Relaxed structures: InSe

In a sheet of InSe, every Se atom was replaced by S or Te. Each began in the structure of InSe, and the atoms and the in-plane lattice relaxed within its symmetry.

A sheet of InSe, relaxed in PBE (VASP):
4
Lattice="4.0846 0 0 -2.0423 3.5373 0 0 0 18.3632" pbc="T T F"
Se 0 2.358 6.492
In 0 0 7.769
In 0 0 10.595
Se 0 2.358 11.872

A sheet of InS, relaxed in PBE (VASP):
4
Lattice="3.9193 0 0 -1.9596 3.3942 0 0 0 18.143" pbc="T T F"
S 0 2.263 6.48
In 0 0 7.658
In 0 0 10.485
S 0 2.263 11.663

A sheet of InS, held on the lattice of InSe, relaxed in PBE (VASP):
4
Lattice="4.0845 0 0 -2.0423 3.5373 0 0 0 18.3632" pbc="T T F"
S 0 2.358 6.68
In 0 0 7.763
In 0 0 10.601
S 0 2.358 11.684
